Relaxed structures: AgGaSe2

A uniaxial stress strained AgGaSe2 along [110]. Positive strain is tensile. The atoms and the rest of the lattice relaxed, so that the only stress is the imposed one.

AgGaSe2 (I-42d), relaxed in optB86b-vdW (VASP):
{"group": "I-42d", "cell": {"a": 6.002, "c": 11.106}, "sites": [["Ag", "4a", 0, 0, 0], ["Ga", "4b", 0, 0, 0.5], ["Se", "8d", 0.2226, 0.75, 0.625]]}

AgGaSe2 (I-42d), +0.8% uniaxial strain along [110], relaxed in HSE06 (our DFT code):
{"group": "Fdd2", "cell": {"a": 8.526, "b": 8.592, "c": 11.003}, "sites": [["Ag", "8a", 0, 0, 0.2507], ["Ga", "8a", 0, 0, 0.7502], ["Se", "16b", 0.0167, 0.2328, 0.8746]]}

AgGaSe2 (I-42d), +0.8% uniaxial strain along [110], relaxed in PBEsol (our DFT code):
{"group": "Fdd2", "cell": {"a": 8.368, "b": 8.434, "c": 11.037}, "sites": [["Ag", "8a", 0, 0, 0.2507], ["Ga", "8a", 0, 0, 0.7502], ["Se", "16b", 0.0125, 0.2372, 0.8746]]}

AgGaSe2 (I-42d), +0.8% uniaxial strain along [110], relaxed in r2SCAN (our DFT code):
{"group": "Fdd2", "cell": {"a": 8.509, "b": 8.575, "c": 10.93}, "sites": [["Ag", "8a", 0, 0, 0.2507], ["Ga", "8a", 0, 0, 0.7501], ["Se", "16b", 0.0161, 0.2335, 0.8746]]}

AgGaSe2 (I-42d), +0.8% uniaxial strain along [110], relaxed in optB86b-vdW (VASP):
{"group": "Fdd2", "cell": {"a": 8.49, "b": 8.557, "c": 11.035}, "sites": [["Ag", "8a", 0, 0, 0.2508], ["Ga", "8a", 0, 0, 0.7501], ["Se", "16b", 0.0136, 0.236, 0.8746]]}

AgGaSe2 (I-42d), +1.6% uniaxial strain along [110], relaxed in HSE06 (our DFT code):
{"group": "Fdd2", "cell": {"a": 8.527, "b": 8.661, "c": 10.94}, "sites": [["Ag", "8a", 0, 0, 0.2511], ["Ga", "8a", 0, 0, 0.7504], ["Se", "16b", 0.0168, 0.2325, 0.8742]]}

AgGaSe2 (I-42d), +1.6% uniaxial strain along [110], relaxed in PBEsol (our DFT code):
{"group": "Fdd2", "cell": {"a": 8.369, "b": 8.501, "c": 10.969}, "sites": [["Ag", "8a", 0, 0, 0.2512], ["Ga", "8a", 0, 0, 0.7505], ["Se", "16b", 0.0125, 0.2369, 0.8742]]}

AgGaSe2 (I-42d), +1.6% uniaxial strain along [110], relaxed in r2SCAN (our DFT code):
{"group": "Fdd2", "cell": {"a": 8.51, "b": 8.643, "c": 10.862}, "sites": [["Ag", "8a", 0, 0, 0.2513], ["Ga", "8a", 0, 0, 0.7504], ["Se", "16b", 0.0161, 0.2332, 0.8742]]}

AgGaSe2 (I-42d), +1.6% uniaxial strain along [110], relaxed in optB86b-vdW (VASP):
{"group": "Fdd2", "cell": {"a": 8.492, "b": 8.625, "c": 10.963}, "sites": [["Ag", "8a", 0, 0, 0.2514], ["Ga", "8a", 0, 0, 0.7503], ["Se", "16b", 0.0136, 0.2357, 0.8741]]}

AgGaSe2 (I-42d), +2.4% uniaxial strain along [110], relaxed in HSE06 (our DFT code):
{"group": "Fdd2", "cell": {"a": 8.528, "b": 8.729, "c": 10.875}, "sites": [["Ag", "8a", 0, 0, 0.2515], ["Ga", "8a", 0, 0, 0.7508], ["Se", "16b", 0.0168, 0.2322, 0.8739]]}

AgGaSe2 (I-42d), +2.4% uniaxial strain along [110], relaxed in PBEsol (our DFT code):
{"group": "Fdd2", "cell": {"a": 8.372, "b": 8.568, "c": 10.899}, "sites": [["Ag", "8a", 0, 0, 0.2515], ["Ga", "8a", 0, 0, 0.7509], ["Se", "16b", 0.0127, 0.2368, 0.8738]]}

AgGaSe2 (I-42d), +2.4% uniaxial strain along [110], relaxed in r2SCAN (our DFT code):
{"group": "Fdd2", "cell": {"a": 8.512, "b": 8.711, "c": 10.792}, "sites": [["Ag", "8a", 0, 0, 0.2515], ["Ga", "8a", 0, 0, 0.7509], ["Se", "16b", 0.0163, 0.2329, 0.8738]]}

AgGaSe2 (I-42d), +2.4% uniaxial strain along [110], relaxed in optB86b-vdW (VASP):
{"group": "Fdd2", "cell": {"a": 8.496, "b": 8.693, "c": 10.89}, "sites": [["Ag", "8a", 0, 0, 0.2519], ["Ga", "8a", 0, 0, 0.7507], ["Se", "16b", 0.0137, 0.2355, 0.8737]]}

AgGaSe2 (I-42d), +2.4% uniaxial strain along [110], relaxed in LDA (SIESTA):
{"group": "Fdd2", "cell": {"a": 8.34, "b": 8.539, "c": 10.766}, "sites": [["Ag", "8a", 0, 0, 0.2524], ["Ga", "8a", 0, 0, 0.7505], ["Se", "16b", 0.0115, 0.2375, 0.8736]]}

AgGaSe2 (I-42d), +2.4% uniaxial strain along [110], other dimensions held, relaxed in HSE06 (our DFT code):
{"group": "Fdd2", "cell": {"a": 8.524, "b": 8.729, "c": 11.067}, "sites": [["Ag", "8a", 0, 0, 0.2514], ["Ga", "8a", 0, 0, 0.7507], ["Se", "16b", 0.0171, 0.2319, 0.8739]]}

AgGaSe2 (I-42d), +2.4% uniaxial strain along [110], other dimensions held, relaxed in PBEsol (our DFT code):
{"group": "Fdd2", "cell": {"a": 8.367, "b": 8.568, "c": 11.103}, "sites": [["Ag", "8a", 0, 0, 0.2516], ["Ga", "8a", 0, 0, 0.7508], ["Se", "16b", 0.0127, 0.2366, 0.8738]]}

AgGaSe2 (I-42d), +2.4% uniaxial strain along [110], other dimensions held, relaxed in r2SCAN (our DFT code):
{"group": "Fdd2", "cell": {"a": 8.507, "b": 8.711, "c": 10.998}, "sites": [["Ag", "8a", 0, 0, 0.2515], ["Ga", "8a", 0, 0, 0.7508], ["Se", "16b", 0.0164, 0.2327, 0.8738]]}

AgGaSe2 (I-42d), +2.4% uniaxial strain along [110], other dimensions held, relaxed in optB86b-vdW (VASP):
{"group": "Fdd2", "cell": {"a": 8.489, "b": 8.693, "c": 11.106}, "sites": [["Ag", "8a", 0, 0, 0.2518], ["Ga", "8a", 0, 0, 0.7507], ["Se", "16b", 0.0138, 0.2354, 0.8737]]}
